Computed properties of V9Zr (P-6m2)

This crystal was built from Hf9Zr (P-6m2; itself made from Hf by substitution) by replacing Hf by V.

How was it computed?
Structure relaxed by PBEsol in the program VASP. Relaxed separately: the machine-learned potential PET-MAD-S 1.6.

Computing times, on virtual CPUs of a shared server
Method | k-points | One run
PBEsol (VASP) | 13×13×2 | 2.7 min on 4 CPUs
PET-MAD-S 1.6 | n/a | under 1 s on 1 CPU
One run is the wall time to compute the 10-atom cell from scratch, at fixed geometry with those k-points, plus any analysis of its bands, orbitals and charges, which differs between methods.

A machine-learned potential finds that this structure, once disturbed, distorts and gains at least 240 meV per atom. The density of states is a broadened average over interpolated bands, and can be 20% or more from the value at the Fermi level itself.

What does the calculation predict?
Formation energy (eV/atom): PBEsol gives 0.349, PET-MAD-S 1.6 gives 0.347
Volume per atom (Å³): PBEsol gives 14.13, PET-MAD-S 1.6 gives 14.64
Density of states at E_F (states/eV per atom): PBEsol gives 1.77

It has no band gap in PBEsol, and the states at the Fermi level are mainly V d.

What is known of its stability?
At 0 K, PET-MAD-S 1.6 finds it unstable, with imaginary vibration at the zone centre (down to 124i cm⁻¹). In PBEsol it is unstable against its elements.

Where are the atoms?
The crystal is hexagonal (P-6m2). Its primitive cell in POSCAR format:
V9Zr
1.0
2.6331 0 0
-1.3165 2.2803 0
0 0 23.5321
Zr V
1 9
Direct
0 0 0
0.3333 0.6667 0.1127
0 0 0.2101
0.3333 0.6667 0.3068
0 0 0.4034
0.3333 0.6667 0.5
0 0 0.5966
0.3333 0.6667 0.6932
0 0 0.7899
0.3333 0.6667 0.8873